Relaxed structures: Ge15Si

One point defect at a time was put into Ge15Si: Ge vacancy (site 3 of 15); Ge vacancy (site 6 of 15); Ge vacancy (site 10 of 15). The perfect cell has 48 atoms. Its lattice was held, and the atoms relaxed.

Ge15Si (P3m1), relaxed in PBEsol (VASP):
{"group": "P3m1", "cell": {"a": 4.012, "c": 26.302}, "sites": [["Ge", "1a", 0, 0, 0.0777], ["Ge", "1a", 0, 0, 0.172], ["Ge", "1a", 0, 0, 0.5799], ["Ge", "1b", "1/3", "2/3", 0.046], ["Ge", "1b", "1/3", "2/3", 0.2037], ["Ge", "1b", "1/3", "2/3", 0.2971], ["Ge", "1b", "1/3", "2/3", 0.4549], ["Ge", "1b", "1/3", "2/3", 0.5482], ["Ge", "1b", "1/3", "2/3", 0.7013], ["Ge", "1b", "1/3", "2/3", 0.795], ["Ge", "1b", "1/3", "2/3", 0.9526], ["Ge", "1c", "2/3", "1/3", 0.3288], ["Ge", "1c", "2/3", "1/3", 0.4231], ["Ge", "1c", "2/3", "1/3", 0.8265], ["Ge", "1c", "2/3", "1/3", 0.9208], ["Si", "1a", 0, 0, 0.6722]]}

A neutral Ge vacancy (site 3 of 15) in Ge15Si (P3m1), 48-atom cell, spin-polarized, relaxed in PBE (GPAW):
{"group": "P31m", "cell": {"a": 7.029, "c": 26.608}, "sites": [["Ge", "1a", 0, 0, 0.0457], ["Ge", "1a", 0, 0, 0.2046], ["Ge", "1a", 0, 0, 0.298], ["Ge", "1a", 0, 0, 0.4702], ["Ge", "1a", 0, 0, 0.7013], ["Ge", "1a", 0, 0, 0.7947], ["Ge", "1a", 0, 0, 0.9517], ["Ge", "2b", "1/3", "2/3", 0.0459], ["Ge", "2b", "1/3", "2/3", 0.2055], ["Ge", "2b", "1/3", "2/3", 0.2994], ["Ge", "2b", "1/3", "2/3", 0.4548], ["Ge", "2b", "1/3", "2/3", 0.5483], ["Ge", "2b", "1/3", "2/3", 0.6975], ["Ge", "2b", "1/3", "2/3", 0.7922], ["Ge", "2b", "1/3", "2/3", 0.9521], ["Ge", "3c", 0, 0.2959, 0.5758], ["Ge", "3c", 0, 0.3334, 0.078], ["Ge", "3c", 0, 0.3339, 0.1728], ["Ge", "3c", 0, 0.665, 0.825], ["Ge", "3c", 0, 0.6659, 0.9199], ["Ge", "3c", 0, 0.6689, 0.3315], ["Ge", "3c", 0, 0.6781, 0.4264], ["Si", "3c", 0, 0.3287, 0.6685]]}

A neutral Ge vacancy (site 6 of 15) in Ge15Si (P3m1), 48-atom cell, spin-polarized, relaxed in PBE (GPAW):
{"group": "P31m", "cell": {"a": 7.029, "c": 26.608}, "sites": [["Ge", "1a", 0, 0, 0.0775], ["Ge", "1a", 0, 0, 0.1727], ["Ge", "2b", "1/3", "2/3", 0.0775], ["Ge", "2b", "1/3", "2/3", 0.1726], ["Ge", "2b", "1/3", "2/3", 0.578], ["Ge", "3c", 0, 0.3324, 0.4265], ["Ge", "3c", 0, 0.3336, 0.9191], ["Ge", "3c", 0, 0.3339, 0.8238], ["Ge", "3c", 0, 0.3339, 0.3313], ["Ge", "3c", 0, 0.6666, 0.2049], ["Ge", "3c", 0, 0.6666, 0.0453], ["Ge", "3c", 0, 0.6669, 0.9512], ["Ge", "3c", 0, 0.667, 0.299], ["Ge", "3c", 0, 0.6693, 0.4595], ["Ge", "3c", 0, 0.6697, 0.7918], ["Ge", "3c", 0, 0.671, 0.6972], ["Ge", "3c", 0, 0.7106, 0.5544], ["Si", "1a", 0, 0, 0.6618], ["Si", "2b", "1/3", "2/3", 0.6698]]}

A neutral Ge vacancy (site 10 of 15) in Ge15Si (P3m1), 48-atom cell, spin-polarized, relaxed in PBEsol (VASP):
{"group": "P31m", "cell": {"a": 6.949, "c": 26.302}, "sites": [["Ge", "1a", 0, 0, 0.2029], ["Ge", "1a", 0, 0, 0.2962], ["Ge", "1a", 0, 0, 0.4535], ["Ge", "1a", 0, 0, 0.548], ["Ge", "1a", 0, 0, 0.7031], ["Ge", "1a", 0, 0, 0.797], ["Ge", "1a", 0, 0, 0.9707], ["Ge", "2b", "1/3", "2/3", 0.0487], ["Ge", "2b", "1/3", "2/3", 0.1965], ["Ge", "2b", "1/3", "2/3", 0.2917], ["Ge", "2b", "1/3", "2/3", 0.454], ["Ge", "2b", "1/3", "2/3", 0.5482], ["Ge", "2b", "1/3", "2/3", 0.7049], ["Ge", "2b", "1/3", "2/3", 0.7998], ["Ge", "2b", "1/3", "2/3", 0.955], ["Ge", "3c", 0, 0.279, 0.0693], ["Ge", "3c", 0, 0.3249, 0.1652], ["Ge", "3c", 0, 0.3336, 0.5809], ["Ge", "3c", 0, 0.6636, 0.3258], ["Ge", "3c", 0, 0.6655, 0.4212], ["Ge", "3c", 0, 0.6712, 0.8314], ["Ge", "3c", 0, 0.6766, 0.9269], ["Si", "3c", 0, 0.3344, 0.6742]]}
